Relaxed structures: SrZrCo4As4

In SrZrCo4As4, the spins of the Co atoms were started parallel, alternating in sign from one plane of Co to the next, or absent. Indices refer to the conventional cell of the ordered crystal (C2/m). On the tetragonal axes of the simpler crystal in which Sr and Zr aren't told apart, (110) is of the type {101}. The atoms, the lattice and the sizes of the moments relaxed in each state.

SrZrCo4As4 (C2/m), spins alternating (110) planes, relaxed in PBEsol (VASP):
{"group": "C2/m", "cell": {"a": 10.687, "b": 3.901, "c": 7.825, "beta": 110.98}, "sites": [["As", "4i", 0.1232, 0.5, 0.3211], ["As", "4i", 0.1346, 0.5, 0.8126], ["Co", "4i", 0.2478, 0, 0.38], ["Co", "4i", 0.2492, 0.5, 0.1341], ["Sr", "2a", 0, 0, 0], ["Zr", "2c", 0, 0, 0.5]]}

SrZrCo4As4 (C2/m), no spin, relaxed in PBEsol (VASP):
{"group": "C2/m", "cell": {"a": 10.695, "b": 3.899, "c": 7.823, "beta": 110.96}, "sites": [["As", "4i", 0.1231, 0.5, 0.821], ["As", "4i", 0.1345, 0.5, 0.3125], ["Co", "4i", 0.2479, 0, 0.8801], ["Co", "4i", 0.2492, 0.5, 0.6341], ["Sr", "2c", 0, 0, 0.5], ["Zr", "2a", 0, 0, 0]]}
